Computed properties of Nb4GaC2P (P-6m2)

The starting structure is a calculated one from the Open Quantum Materials Database.

Structure relaxed by r2SCAN in our DFT code. Relaxed separately: PBEsol (our DFT code) and the machine-learned potential PET-OMAD-S.

Computing times, on virtual CPUs of a shared AMD EPYC server
Method | k-points | One run
r2SCAN (our DFT code) | 13×13×3 | 44 s on 1 CPU
r2SCAN (VASP) | 13×13×3 | not given
PBEsol (our DFT code) | 13×13×3 | 34 s on 1 CPU
v2-sregTM (VASP) | 13×13×3 | not given
r2SCAN (our DFT code, second run) | 13×13×3 | 28 s on 1 CPU
HSE06 (our DFT code) | 12×12×3 | 59 s on 6 CPUs
PET-OMAD-S | n/a | under 1 s on 1 CPU
One run is the wall time to compute the 8-atom cell from scratch, at fixed geometry with those k-points, plus any analysis of its bands, orbitals and charges, which differs between methods.

The formation energy's elemental references include diamond-cubic C and orthorhombic P. The density of states is a broadened average over interpolated bands, and can be 20% or more from the value at the Fermi level itself.

data_Nb4GaC2P
_symmetry_space_group_name_H-M 'P-6m2'
_symmetry_Int_Tables_number 187
_cell_length_a 3.239
_cell_length_b 3.239
_cell_length_c 12.411
_cell_angle_alpha 90
_cell_angle_beta 90
_cell_angle_gamma 120
loop_
_atom_site_label
_atom_site_fract_x
_atom_site_fract_y
_atom_site_fract_z
C1 0.3333 0.6667 0.261
P1 0 0 0.5
Ga1 0.6667 0.3333 0
Nb1 0.6667 0.3333 0.3597
Nb2 0 0 0.1702

At 0 K, PBEsol finds no imaginary vibration at the zone centre.

Formation energy (eV/atom): r2SCAN gives −0.777, PBEsol gives −0.759, PET-OMAD-S gives −0.742
Volume per atom (Å³): r2SCAN gives 14.09, PBEsol gives 13.78, PET-OMAD-S gives 13.82
Bulk modulus (GPa): PBEsol gives 208, PET-OMAD-S gives 185
Density of states at E_F (states/eV per atom): r2SCAN gives 0.36, PBEsol gives 0.37
Shear modulus (GPa): PBEsol gives 124, PET-OMAD-S gives 106
Debye temperature from elasticity (K): PBEsol gives 561, PET-OMAD-S gives 521
Highest phonon at Γ (cm⁻¹): PBEsol gives 638, PET-OMAD-S gives 624

It has no band gap in r2SCAN, and the states at the Fermi level are mainly Nb d. It has none in HSE06 either.